Relaxed structures: Fe3Pt

In Fe3Pt, one Pt atom in 8 was replaced by V, Cr or Ru. All runs used one cell of 32 atoms, in which the atoms and the lattice relaxed.

Fe3Pt (Pm-3m), spin-polarized, relaxed in BEEF-vdW (VASP):
{"group": "Pm-3m", "cell": {"a": 3.754}, "sites": [["Fe", "3c", 0, 0.5, 0.5], ["Pt", "1a", 0, 0, 0]]}

V substituting for Pt in Fe3Pt (Pm-3m), 1 in 8, spin-polarized, relaxed in r2SCAN (our DFT code) (doubtful):
{"group": "Pm-3m", "cell": {"a": 7.473}, "sites": [["Fe", "12i", 0, 0.2493, 0.2493], ["Fe", "12j", 0.2496, 0.2496, 0.5], ["Pt", "1b", 0.5, 0.5, 0.5], ["Pt", "3c", 0, 0.5, 0.5], ["Pt", "3d", 0, 0, 0.5], ["V", "1a", 0, 0, 0]]}

V substituting for Pt in Fe3Pt (Pm-3m), 1 in 8, spin-polarized, relaxed in PBEsol (our DFT code) (doubtful):
{"group": "Pm-3m", "cell": {"a": 7.312}, "sites": [["Fe", "12i", 0, 0.2467, 0.2467], ["Fe", "12j", 0.2494, 0.2494, 0.5], ["Pt", "1b", 0.5, 0.5, 0.5], ["Pt", "3c", 0, 0.5, 0.5], ["Pt", "3d", 0, 0, 0.5], ["V", "1a", 0, 0, 0]]}

V substituting for Pt in Fe3Pt (Pm-3m), 1 in 8, spin-polarized, relaxed in BEEF-vdW (VASP) (doubtful):
{"group": "Pm-3m", "cell": {"a": 7.474}, "sites": [["Fe", "12i", 0, 0.2471, 0.2471], ["Fe", "12j", 0.2493, 0.2493, 0.5], ["Pt", "1b", 0.5, 0.5, 0.5], ["Pt", "3c", 0, 0.5, 0.5], ["Pt", "3d", 0, 0, 0.5], ["V", "1a", 0, 0, 0]]}

Cr substituting for Pt in Fe3Pt (Pm-3m), 1 in 8, spin-polarized, relaxed in r2SCAN (our DFT code) (doubtful):
{"group": "Pm-3m", "cell": {"a": 7.47}, "sites": [["Cr", "1a", 0, 0, 0], ["Fe", "12i", 0, 0.2484, 0.2484], ["Fe", "12j", 0.2495, 0.2495, 0.5], ["Pt", "1b", 0.5, 0.5, 0.5], ["Pt", "3c", 0, 0.5, 0.5], ["Pt", "3d", 0, 0, 0.5]]}

Cr substituting for Pt in Fe3Pt (Pm-3m), 1 in 8, spin-polarized, relaxed in PBEsol (our DFT code) (doubtful):
{"group": "Pm-3m", "cell": {"a": 7.306}, "sites": [["Cr", "1a", 0, 0, 0], ["Fe", "12i", 0, 0.2454, 0.2454], ["Fe", "12j", 0.2488, 0.2488, 0.5], ["Pt", "1b", 0.5, 0.5, 0.5], ["Pt", "3c", 0, 0.5, 0.5], ["Pt", "3d", 0, 0, 0.5]]}

Cr substituting for Pt in Fe3Pt (Pm-3m), 1 in 8, spin-polarized, relaxed in BEEF-vdW (VASP) (doubtful):
{"group": "Pm-3m", "cell": {"a": 7.47}, "sites": [["Cr", "1a", 0, 0, 0], ["Fe", "12i", 0, 0.2464, 0.2464], ["Fe", "12j", 0.249, 0.249, 0.5], ["Pt", "1b", 0.5, 0.5, 0.5], ["Pt", "3c", 0, 0.5, 0.5], ["Pt", "3d", 0, 0, 0.5]]}

Ru substituting for Pt in Fe3Pt (Pm-3m), 1 in 8, spin-polarized, relaxed in r2SCAN (our DFT code):
{"group": "Pm-3m", "cell": {"a": 7.489}, "sites": [["Fe", "12i", 0, 0.2497, 0.2497], ["Fe", "12j", 0.25, 0.25, 0.5], ["Pt", "1b", 0.5, 0.5, 0.5], ["Pt", "3c", 0, 0.5, 0.5], ["Pt", "3d", 0, 0, 0.5], ["Ru", "1a", 0, 0, 0]]}

Ru substituting for Pt in Fe3Pt (Pm-3m), 1 in 8, spin-polarized, relaxed in PBEsol (our DFT code):
{"group": "Pm-3m", "cell": {"a": 7.311}, "sites": [["Fe", "12i", 0, 0.2472, 0.2472], ["Fe", "12j", 0.2491, 0.2491, 0.5], ["Pt", "1b", 0.5, 0.5, 0.5], ["Pt", "3c", 0, 0.5, 0.5], ["Pt", "3d", 0, 0, 0.5], ["Ru", "1a", 0, 0, 0]]}

Ru substituting for Pt in Fe3Pt (Pm-3m), 1 in 8, spin-polarized, relaxed in BEEF-vdW (VASP):
{"group": "Pm-3m", "cell": {"a": 7.496}, "sites": [["Fe", "12i", 0, 0.2487, 0.2487], ["Fe", "12j", 0.25, 0.25, 0.5], ["Pt", "1b", 0.5, 0.5, 0.5], ["Pt", "3c", 0, 0.5, 0.5], ["Pt", "3d", 0, 0, 0.5], ["Ru", "1a", 0, 0, 0]]}

Ru substituting for Pt in Fe3Pt (Pm-3m), 1 in 8, spin-polarized, relaxed in HSE06 (our DFT code) (doubtful: the cells may be in different spin or electronic states, so their differences needn't come from the stated change):
{"group": "Pm-3m", "cell": {"a": 7.573}, "sites": [["Fe", "12i", 0, 0.2509, 0.2509], ["Fe", "12j", 0.2465, 0.2465, 0.5], ["Pt", "1b", 0.5, 0.5, 0.5], ["Pt", "3c", 0, 0.5, 0.5], ["Pt", "3d", 0, 0, 0.5], ["Ru", "1a", 0, 0, 0]]}
